Relaxed structures: TiMo3Te8

The amount of Bi in TiMo3Te8 was varied, by putting it in place of one Te atom (site 3 of 8) in cells of 24 and 12 atoms. In each cell the atoms and the lattice relaxed.

TiMo3Te8 (Pm), relaxed in r2SCAN+D3(BJ) (VASP):
{"group": "Pm", "cell": {"a": 6.472, "b": 3.502, "c": 13.406, "beta": 93.75}, "sites": [["Mo", "1a", 0.186, 0, 0.9973], ["Mo", "1a", 0.6819, 0, 0.5056], ["Mo", "1b", 0.3193, 0.5, 0.4907], ["Te", "1a", 0.0873, 0, 0.6028], ["Te", "1a", 0.4045, 0, 0.3461], ["Te", "1a", 0.5523, 0, 0.8953], ["Te", "1a", 0.9422, 0, 0.1529], ["Te", "1b", 0.0634, 0.5, 0.8512], ["Te", "1b", 0.4403, 0.5, 0.107], ["Te", "1b", 0.596, 0.5, 0.6504], ["Te", "1b", 0.9143, 0.5, 0.3947], ["Ti", "1b", 0.8127, 0.5, 0.006]]}

Bi substituting for Te (site 3 of 8) in TiMo3Te8 (Pm), 6.25% Bi, relaxed in r2SCAN+D3(BJ) (VASP):
24
Lattice="0 -6.9467 0 6.4471 -3.4733 0.2897 0.0971 3.4733 13.5872" pbc="T T T"
Mo 1.164 -6.947 0.052
Mo 1.135 -3.473 0.104
Te 3.533 -6.947 1.63
Te 3.539 -3.473 1.579
Te 0.405 -5.229 2.038
Te 0.405 -1.717 2.038
Te 3.895 -5.207 4.949
Te 3.895 -1.74 4.949
Te 0.621 -3.473 5.425
Te 0.619 0 5.441
Mo 4.485 -6.947 6.923
Mo 4.484 -3.473 6.927
Mo 2.154 -5.208 7.014
Mo 2.154 -1.739 7.014
Te 6.026 -5.22 8.481
Te 6.026 -1.727 8.481
Te 2.738 -3.473 8.99
Te 2.743 0 8.986
Bi 6.156 -6.947 11.613
Te 6.091 -3.473 11.785
Te 2.862 -5.232 12.25
Te 2.862 -1.715 12.25
Ti 5.269 -5.157 13.801
Ti 5.269 -1.789 13.801

Bi substituting for Te (site 3 of 8) in TiMo3Te8 (Pm), 6.25% Bi, relaxed in PBE+D3(BJ) (VASP):
24
Lattice="0 -6.8654 0 6.4212 -3.4327 0.2964 0.129 3.4327 13.1837" pbc="T T T"
Mo 1.134 -6.865 0.092
Mo 1.134 -3.433 0.131
Te 3.509 -6.865 1.61
Te 3.52 -3.433 1.591
Te 0.389 -5.159 2.086
Te 0.389 -1.706 2.086
Te 3.878 -5.147 4.711
Te 3.878 -1.718 4.711
Te 0.624 -3.433 5.21
Te 0.622 0 5.228
Mo 4.487 -6.865 6.705
Mo 4.483 -3.433 6.707
Mo 2.152 -5.144 6.796
Mo 2.152 -1.721 6.796
Te 6.023 -5.158 8.263
Te 6.023 -1.708 8.263
Te 2.751 -3.433 8.797
Te 2.756 0 8.788
Bi 6.139 -6.865 11.207
Te 6.129 -3.433 11.392
Te 2.904 -5.157 11.892
Te 2.904 -1.709 11.892
Ti 5.311 -5.121 13.404
Ti 5.311 -1.744 13.404

Bi substituting for Te (site 3 of 8) in TiMo3Te8 (Pm), 12.5% Bi, relaxed in r2SCAN+D3(BJ) (VASP):
12
Lattice="0 -3.472 0 -6.4168 0 -0.2964 -0.0971 0 -13.7215" pbc="T T T"
Mo -5.381 0 -13.922
Ti -1.372 -1.736 -13.749
Te -2.999 0 -12.395
Te -6.097 -1.736 -11.941
Te -2.636 -1.736 -9.007
Te -5.896 0 -8.524
Mo -2.054 0 -7.029
Mo -4.371 -1.736 -6.936
Te -0.525 -1.736 -5.468
Te -3.789 0 -4.958
Bi -0.393 0 -2.264
Te -3.669 -1.736 -1.635

Bi substituting for Te (site 3 of 8) in TiMo3Te8 (Pm), 12.5% Bi, relaxed in PBE+D3(BJ) (VASP):
12
Lattice="0 -3.4282 0 -6.3875 0 -0.3404 -0.209 0 -13.3265" pbc="T T T"
Mo -5.465 0 -13.533
Ti -1.441 -1.714 -13.364
Te -3.105 0 -12.007
Te -6.198 -1.714 -11.546
Te -2.697 -1.714 -8.871
Te -5.933 0 -8.386
Mo -2.105 0 -6.873
Mo -4.424 -1.714 -6.784
Te -0.591 -1.714 -5.293
Te -3.836 0 -4.781
Bi -0.384 0 -2.264
Te -3.609 -1.714 -1.627
